Relaxed structures: Sc2InN3

Biaxial strain was applied to Sc2InN3 in the (001) plane. Positive strain is tensile. The atoms and the rest of the lattice relaxed, so that the only stress is the imposed one.

Sc2InN3 (I4/mmm), relaxed in SCAN (VASP):
{"group": "I4/mmm", "cell": {"a": 3.216, "c": 13.732}, "sites": [["In", "2a", 0, 0, 0], ["N", "2b", 0, 0, 0.5], ["N", "4e", 0, 0, 0.1712], ["Sc", "4e", 0, 0, 0.3319]]}

Sc2InN3 (I4/mmm), +0.75% biaxial strain in the (001) plane, relaxed in r2SCAN (VASP):
{"group": "I4/mmm", "cell": {"a": 3.247, "c": 13.677}, "sites": [["In", "2a", 0, 0, 0], ["N", "2b", 0, 0, 0.5], ["N", "4e", 0, 0, 0.1709], ["Sc", "4e", 0, 0, 0.3323]]}

Sc2InN3 (I4/mmm), +0.75% biaxial strain in the (001) plane, relaxed in LDA (VASP):
{"group": "I4/mmm", "cell": {"a": 3.199, "c": 13.499}, "sites": [["In", "2a", 0, 0, 0], ["N", "2b", 0, 0, 0.5], ["N", "4e", 0, 0, 0.1715], ["Sc", "4e", 0, 0, 0.3321]]}

Sc2InN3 (I4/mmm), +1.5% biaxial strain in the (001) plane, relaxed in r2SCAN (VASP):
{"group": "I4/mmm", "cell": {"a": 3.271, "c": 13.603}, "sites": [["In", "2a", 0, 0, 0], ["N", "2b", 0, 0, 0.5], ["N", "4e", 0, 0, 0.1708], ["Sc", "4e", 0, 0, 0.3324]]}

Sc2InN3 (I4/mmm), +1.5% biaxial strain in the (001) plane, relaxed in LDA (VASP):
{"group": "I4/mmm", "cell": {"a": 3.222, "c": 13.43}, "sites": [["In", "2a", 0, 0, 0], ["N", "2b", 0, 0, 0.5], ["N", "4e", 0, 0, 0.1714], ["Sc", "4e", 0, 0, 0.3322]]}

Sc2InN3 (I4/mmm), +1.5% biaxial strain in the (001) plane, relaxed in SCAN (VASP):
{"group": "I4/mmm", "cell": {"a": 3.264, "c": 13.572}, "sites": [["In", "2a", 0, 0, 0], ["N", "2b", 0, 0, 0.5], ["N", "4e", 0, 0, 0.1709], ["Sc", "4e", 0, 0, 0.3324]]}

Sc2InN3 (I4/mmm), +2.25% biaxial strain in the (001) plane, relaxed in r2SCAN (VASP):
{"group": "I4/mmm", "cell": {"a": 3.295, "c": 13.532}, "sites": [["In", "2a", 0, 0, 0], ["N", "2b", 0, 0, 0.5], ["N", "4e", 0, 0, 0.1706], ["Sc", "4e", 0, 0, 0.3326]]}

Sc2InN3 (I4/mmm), +2.25% biaxial strain in the (001) plane, relaxed in PBEsol (Quantum ESPRESSO):
{"group": "I4/mmm", "cell": {"a": 3.268, "c": 13.45}, "sites": [["In", "2a", 0, 0, 0], ["N", "2b", 0, 0, 0.5], ["N", "4e", 0, 0, 0.1713], ["Sc", "4e", 0, 0, 0.3324]]}

Sc2InN3 (I4/mmm), +2.25% biaxial strain in the (001) plane, relaxed in LDA (VASP):
{"group": "I4/mmm", "cell": {"a": 3.246, "c": 13.363}, "sites": [["In", "2a", 0, 0, 0], ["N", "2b", 0, 0, 0.5], ["N", "4e", 0, 0, 0.1713], ["Sc", "4e", 0, 0, 0.3324]]}

Sc2InN3 (I4/mmm), +2.25% biaxial strain in the (001) plane, other dimensions held, relaxed in r2SCAN (VASP):
{"group": "I4/mmm", "cell": {"a": 3.295, "c": 13.752}, "sites": [["In", "2a", 0, 0, 0], ["N", "2b", 0, 0, 0.5], ["N", "4e", 0, 0, 0.171], ["Sc", "4e", 0, 0, 0.3322]]}

Sc2InN3 (I4/mmm), +2.25% biaxial strain in the (001) plane, other dimensions held, relaxed in PBEsol (Quantum ESPRESSO):
{"group": "I4/mmm", "cell": {"a": 3.268, "c": 13.665}, "sites": [["In", "2a", 0, 0, 0], ["N", "2b", 0, 0, 0.5], ["N", "4e", 0, 0, 0.1717], ["Sc", "4e", 0, 0, 0.3319]]}

Sc2InN3 (I4/mmm), +2.25% biaxial strain in the (001) plane, other dimensions held, relaxed in LDA (VASP):
{"group": "I4/mmm", "cell": {"a": 3.246, "c": 13.57}, "sites": [["In", "2a", 0, 0, 0], ["N", "2b", 0, 0, 0.5], ["N", "4e", 0, 0, 0.1716], ["Sc", "4e", 0, 0, 0.332]]}
